Relaxed structures: NaSe

In NaSe, a fraction x of the Se atoms was replaced by S. Every composition used one cell of 8 atoms with 4 of these sites, and the atoms and the lattice relaxed.

NaSe (P63/mmc), relaxed in PBEsol (VASP):
{"group": "P6_3/mmc", "cell": {"a": 4.653, "c": 10.516}, "sites": [["Na", "2a", 0, 0, 0], ["Na", "2c", "1/3", "2/3", 0.25], ["Se", "4f", "1/3", "2/3", 0.6332]]}

NaSe (P63/mmc), relaxed in PBEsol+D3 (GPAW):
{"group": "P6_3/mmc", "cell": {"a": 4.603, "c": 10.371}, "sites": [["Na", "2a", 0, 0, 0], ["Na", "2c", "1/3", "2/3", 0.25], ["Se", "4f", "1/3", "2/3", 0.632]]}

NaSe (P63/mmc), relaxed in HSE06 (VASP):
{"group": "P6_3/mmc", "cell": {"a": 4.673, "c": 10.782}, "sites": [["Na", "2a", 0, 0, 0], ["Na", "2c", "1/3", "2/3", 0.25], ["Se", "4f", "1/3", "2/3", 0.6376]]}

NaSe (P63/mmc), relaxed in LDA (SIESTA):
{"group": "P6_3/mmc", "cell": {"a": 4.587, "c": 10.354}, "sites": [["Na", "2a", 0, 0, 0], ["Na", "2c", "1/3", "2/3", 0.25], ["Se", "4f", "1/3", "2/3", 0.6292]]}

Na4Se3S (P3m1), relaxed in HSE06 (VASP):
{"group": "P3m1", "cell": {"a": 4.626, "c": 10.649}, "sites": [["Na", "1a", 0, 0, 0.5056], ["Na", "1a", 0, 0, 0.9982], ["Na", "1b", "1/3", "2/3", 0.2523], ["Na", "1c", "2/3", "1/3", 0.7414], ["S", "1b", "1/3", "2/3", 0.6428], ["Se", "1b", "1/3", "2/3", 0.8573], ["Se", "1c", "2/3", "1/3", 0.1374], ["Se", "1c", "2/3", "1/3", 0.3649]]}

Na2SeS (P63mc), relaxed in PBEsol+D3 (GPAW):
{"group": "P6_3mc", "cell": {"a": 4.506, "c": 10.126}, "sites": [["Na", "2a", 0, 0, 0.0068], ["Na", "2b", "1/3", "2/3", 0.2431], ["S", "2b", "1/3", "2/3", 0.636], ["Se", "2b", "1/3", "2/3", 0.864]]}

Na2SeS (P63mc), relaxed in r2SCAN (GPAW):
{"group": "P6_3mc", "cell": {"a": 4.558, "c": 10.485}, "sites": [["Na", "2a", 0, 0, 0.0049], ["Na", "2b", "1/3", "2/3", 0.2433], ["S", "2b", "1/3", "2/3", 0.6409], ["Se", "2b", "1/3", "2/3", 0.8609]]}

Na2SeS (P63mc), relaxed in LDA (SIESTA):
{"group": "P6_3mc", "cell": {"a": 4.49, "c": 10.099}, "sites": [["Na", "2a", 0, 0, 0.006], ["Na", "2b", "1/3", "2/3", 0.2431], ["S", "2b", "1/3", "2/3", 0.6338], ["Se", "2b", "1/3", "2/3", 0.8671]]}

Na4SeS3 (P3m1), relaxed in HSE06 (VASP):
{"group": "P3m1", "cell": {"a": 4.527, "c": 10.379}, "sites": [["Na", "1a", 0, 0, 0.0064], ["Na", "1a", 0, 0, 0.4983], ["Na", "1b", "1/3", "2/3", 0.2531], ["Na", "1c", "2/3", "1/3", 0.7401], ["S", "1b", "1/3", "2/3", 0.6394], ["S", "1c", "2/3", "1/3", 0.1488], ["S", "1c", "2/3", "1/3", 0.3545], ["Se", "1b", "1/3", "2/3", 0.8595]]}

NaS (P63/mmc), relaxed in PBEsol (VASP):
{"group": "P6_3/mmc", "cell": {"a": 4.456, "c": 10.036}, "sites": [["Na", "2a", 0, 0, 0], ["Na", "2c", "1/3", "2/3", 0.25], ["S", "4f", "1/3", "2/3", 0.6425]]}

NaS (P63/mmc), relaxed in PBEsol+D3 (GPAW):
{"group": "P6_3/mmc", "cell": {"a": 4.415, "c": 9.84}, "sites": [["Na", "2a", 0, 0, 0], ["Na", "2c", "1/3", "2/3", 0.25], ["S", "4f", "1/3", "2/3", 0.6402]]}

NaS (P63/mmc), relaxed in r2SCAN (GPAW):
{"group": "P6_3/mmc", "cell": {"a": 4.461, "c": 10.204}, "sites": [["Na", "2a", 0, 0, 0], ["Na", "2c", "1/3", "2/3", 0.25], ["S", "4f", "1/3", "2/3", 0.644]]}

NaS (P63/mmc), relaxed in HSE06 (VASP):
{"group": "P6_3/mmc", "cell": {"a": 4.476, "c": 10.24}, "sites": [["Na", "2a", 0, 0, 0], ["Na", "2c", "1/3", "2/3", 0.25], ["S", "4f", "1/3", "2/3", 0.6458]]}
